Relaxed structures: LaTaO4

In LaTaO4, one La atom in 4 was replaced by Ba or Hf. All runs used one cell of 24 atoms, in which the atoms and the lattice relaxed.

Ba substituting for La in LaTaO4 (Cmc21), 1 in 4, spin-polarized, relaxed in r2SCAN (our DFT code):
24
Lattice="3.9604 -0.024 5.7512 3.9685 0.0023 -5.7568 1.9621 7.3333 -0.0199" pbc="T T T"
La 3.967 2.495 -2.954
Ta 3.964 6.097 -2.722
O 5.937 6.11 -2.297
O 3.939 4.501 -1.541
O 7.914 4.497 -1.47
O 2.236 2.387 -1.221
O 5.685 2.433 -1.195
O 3.652 6.952 -0.784
O 8.256 6.984 -0.773
La 1.974 4.825 -0.132
La 5.905 4.772 -0.058
Ta 2.048 1.221 0.248
O 7.927 1.415 0.168
Ta 5.867 1.244 0.26
O 3.968 0.881 0.489
O 1.898 2.884 1.332
O 5.993 2.892 1.371
O 3.87 5.013 1.47
O 7.979 4.977 1.504
O 1.754 0.441 2.161
O 6.193 0.451 2.152
Ta 3.927 6.036 3.026
O 5.926 6.114 2.995
Ba 3.945 2.117 3.098

Ba substituting for La in LaTaO4 (Cmc21), 1 in 4, spin-polarized, relaxed in PBEsol (our DFT code):
24
Lattice="3.9434 -0.024 5.7097 3.9395 0.0197 -5.7069 1.9667 7.2991 -0.0289" pbc="T T T"
La 3.949 2.514 -2.971
Ta 3.944 6.078 -2.706
O 5.906 6.049 -2.296
O 3.915 4.475 -1.524
O 7.892 4.46 -1.485
O 2.228 2.406 -1.221
O 5.661 2.44 -1.197
O 3.665 6.924 -0.794
O 8.167 6.917 -0.771
La 5.882 4.727 -0.081
La 1.973 4.792 -0.135
O 7.886 1.446 0.204
Ta 5.862 1.243 0.257
Ta 2.022 1.252 0.265
O 3.946 0.895 0.509
O 1.967 2.908 1.352
O 5.921 2.894 1.382
O 3.887 5.034 1.406
O 7.922 4.922 1.483
O 1.714 0.47 2.178
O 6.187 0.459 2.151
Ta 3.912 6.016 3
O 5.906 6.125 2.983
Ba 3.942 2.074 3.084

Hf substituting for La in LaTaO4 (Cmc21), 1 in 4, relaxed in r2SCAN (our DFT code):
24
Lattice="3.8456 0.0908 5.5159 3.829 -0.0891 -5.5043 1.9204 7.4846 0.122" pbc="T T T"
O 3.835 1.363 -4.812
O 3.978 4.773 -3.815
La 3.908 2.537 -2.59
Ta 3.852 6.134 -2.385
O 5.751 6.554 -2.245
O 6.159 2.164 -1.505
O 7.405 4.522 -1.219
O 4.081 4.474 -1.145
O 3.575 7.012 -0.586
O 7.908 6.984 -0.482
O 3.841 1.29 -0.349
La 1.916 4.861 0.049
Ta 1.909 1.281 0.147
Ta 5.752 1.339 0.238
La 5.719 5.322 0.412
O 2.267 2.819 1.4
O 5.411 2.932 1.396
O 2.277 0.244 1.807
O 3.657 4.981 1.768
O 5.429 0.245 1.878
Hf 3.796 3.176 2.852
O 5.75 5.8 3.141
Ta 3.846 6.4 3.205
O 5.443 2.621 4.123

Hf substituting for La in LaTaO4 (Cmc21), 1 in 4, relaxed in PBEsol (our DFT code):
24
Lattice="3.8336 0.0929 5.4788 3.8158 -0.0894 -5.4664 1.9159 7.4558 0.1235" pbc="T T T"
O 3.823 1.365 -4.778
O 3.969 4.742 -3.793
La 3.904 2.534 -2.578
Ta 3.839 6.1 -2.366
O 5.73 6.526 -2.2
O 6.136 2.161 -1.505
O 7.379 4.501 -1.196
O 4.065 4.439 -1.128
O 3.553 6.969 -0.564
O 7.897 6.952 -0.456
O 3.83 1.283 -0.358
La 1.908 4.828 0.035
Ta 1.906 1.275 0.136
Ta 5.737 1.338 0.236
La 5.696 5.291 0.41
O 2.258 2.818 1.386
O 5.398 2.942 1.382
O 3.636 4.97 1.748
O 2.272 0.26 1.804
O 5.411 0.258 1.881
Hf 3.787 3.176 2.823
O 5.73 5.769 3.114
Ta 3.834 6.379 3.193
O 5.436 2.628 4.087

Hf substituting for La in LaTaO4 (Cmc21), 1 in 4, relaxed in rev-vdW-DF2 (CP2K):
24
Lattice="3.836 0.0888 5.5295 3.8191 -0.0894 -5.5176 1.9131 7.4297 0.1221" pbc="T T T"
O 3.824 1.332 -4.821
O 3.969 4.739 -3.823
La 3.887 2.499 -2.598
Ta 3.845 6.088 -2.392
O 5.735 6.56 -2.262
O 6.154 2.124 -1.511
O 4.093 4.444 -1.157
O 7.362 4.484 -1.237
O 3.561 6.948 -0.583
O 7.88 6.914 -0.475
O 3.829 1.273 -0.351
La 1.909 4.83 0.042
Ta 1.903 1.267 0.153
Ta 5.735 1.331 0.24
La 5.702 5.331 0.425
O 2.259 2.792 1.413
O 5.402 2.92 1.406
O 2.308 0.226 1.795
O 3.638 4.944 1.778
O 5.389 0.245 1.879
Hf 3.783 3.144 2.858
O 5.735 5.747 3.157
Ta 3.833 6.354 3.213
O 5.427 2.608 4.138
